Relaxed structures: Cu4I3Cl

The amount of S in strained Cu4I3Cl was varied, by putting it in place of one I atom (site 1 of 2) in cells of 32 and 16 atoms. In each cell the atoms and the lattice normal to the strained plane relaxed.

Cu4I3Cl (P-42m), under -1% of biaxial strain in the (001) plane (on the ordered crystal's own axes), relaxed in PBEsol (VASP) (doubtful):
{"group": "P-42m", "cell": {"a": 5.733, "c": 5.873}, "sites": [["Cl", "1a", 0, 0, 0], ["Cu", "4n", 0.2343, 0.2343, 0.2347], ["I", "1d", 0.5, 0.5, 0], ["I", "2f", 0, 0.5, 0.5]]}

Cu4I3Cl (P-42m), under -1% of biaxial strain in the (001) plane (on the ordered crystal's own axes), relaxed in revTPSS (VASP):
{"group": "P-42m", "cell": {"a": 5.733, "c": 6.045}, "sites": [["Cl", "1a", 0, 0, 0], ["Cu", "4n", 0.235, 0.235, 0.2361], ["I", "1d", 0.5, 0.5, 0], ["I", "2f", 0, 0.5, 0.5]]}

S substituting for I (site 1 of 2) in Cu4I3Cl (P-42m), under -1% of biaxial strain in the (001) plane (on the ordered crystal's own axes), 8.33% S, relaxed in PBEsol (VASP) (doubtful):
{"group": "I222", "cell": {"a": 11.465, "b": 11.465, "c": 11.515}, "sites": [["Cl", "8k", 0.2463, 0.0016, 0.7536], ["Cu", "8k", 0.1116, 0.1044, 0.8882], ["Cu", "8k", 0.1339, 0.3819, 0.6344], ["Cu", "8k", 0.1344, 0.1181, 0.3662], ["Cu", "8k", 0.1356, 0.384, 0.1356], ["I", "2b", 0, 0.5, 0.5], ["I", "2c", 0, 0, 0.5], ["I", "2d", 0, 0.5, 0], ["I", "8k", 0.0017, 0.248, 0.7528], ["I", "8k", 0.2471, 0.248, 0.9984], ["S", "2a", 0, 0, 0]]}

S substituting for I (site 1 of 2) in Cu4I3Cl (P-42m), under -1% of biaxial strain in the (001) plane (on the ordered crystal's own axes), 8.33% S, relaxed in revTPSS (VASP):
{"group": "I222", "cell": {"a": 11.465, "b": 11.465, "c": 11.849}, "sites": [["Cl", "8k", 0.2462, 0.0022, 0.7533], ["Cu", "8k", 0.1113, 0.1023, 0.8861], ["Cu", "8k", 0.134, 0.3815, 0.6333], ["Cu", "8k", 0.1342, 0.1187, 0.3674], ["Cu", "8k", 0.135, 0.3829, 0.1345], ["I", "2b", 0, 0.5, 0.5], ["I", "2c", 0, 0, 0.5], ["I", "2d", 0, 0.5, 0], ["I", "8k", 0.0021, 0.2478, 0.7523], ["I", "8k", 0.2464, 0.2474, 0.9978], ["S", "2a", 0, 0, 0]]}

S substituting for I (site 1 of 2) in Cu4I3Cl (P-42m), under -1% of biaxial strain in the (001) plane (on the ordered crystal's own axes), 8.33% S, relaxed in LDA (SIESTA):
{"group": "I222", "cell": {"a": 11.354, "b": 11.465, "c": 11.465}, "sites": [["Cl", "8k", 0.2461, 0.2462, 0.9976], ["Cu", "8k", 0.115, 0.1154, 0.9027], ["Cu", "8k", 0.1352, 0.3637, 0.617], ["Cu", "8k", 0.1365, 0.365, 0.117], ["Cu", "8k", 0.1369, 0.1368, 0.3841], ["I", "2b", 0, 0.5, 0.5], ["I", "2c", 0, 0, 0.5], ["I", "2d", 0, 0.5, 0], ["I", "8k", 0.0025, 0.2466, 0.7533], ["I", "8k", 0.2463, 0.0025, 0.7534], ["S", "2a", 0, 0, 0]]}

S substituting for I (site 1 of 2) in Cu4I3Cl (P-42m), under -1% of biaxial strain in the (001) plane (on the ordered crystal's own axes), 16.7% S, relaxed in PBEsol (VASP) (doubtful):
{"group": "F222", "cell": {"a": 11.286, "b": 11.465, "c": 11.465}, "sites": [["Cl", "8g", 0, 0, 0.2465], ["Cu", "16k", 0.1143, 0.1144, 0.6324], ["Cu", "16k", 0.1361, 0.1359, 0.1465], ["I", "4d", 0.25, 0.25, 0.75], ["I", "8e", 0.2467, 0, 0], ["I", "8f", 0, 0.2472, 0], ["S", "4c", 0.25, 0.25, 0.25]]}

S substituting for I (site 1 of 2) in Cu4I3Cl (P-42m), under -1% of biaxial strain in the (001) plane (on the ordered crystal's own axes), 16.7% S, relaxed in LDA (GPAW) (doubtful):
{"group": "F222", "cell": {"a": 10.969, "b": 11.465, "c": 11.465}, "sites": [["Cl", "8g", 0, 0, 0.2464], ["Cu", "16k", 0.1137, 0.1137, 0.6329], ["Cu", "16k", 0.1346, 0.1342, 0.1488], ["I", "4d", 0.25, 0.25, 0.75], ["I", "8e", 0.2456, 0, 0], ["I", "8f", 0, 0.2472, 0], ["S", "4c", 0.25, 0.25, 0.25]]}

S substituting for I (site 1 of 2) in Cu4I3Cl (P-42m), under -1% of biaxial strain in the (001) plane (on the ordered crystal's own axes), 16.7% S, relaxed in revTPSS (VASP):
{"group": "F222", "cell": {"a": 11.465, "b": 11.465, "c": 11.621}, "sites": [["Cl", "8e", 0.2449, 0, 0.5], ["Cu", "16k", 0.1321, 0.1143, 0.8853], ["Cu", "16k", 0.1473, 0.1361, 0.3644], ["I", "4d", 0.25, 0.25, 0.75], ["I", "8f", 0, 0.2471, 0.5], ["I", "8g", 0, 0, 0.2531], ["S", "4c", 0.25, 0.25, 0.25]]}
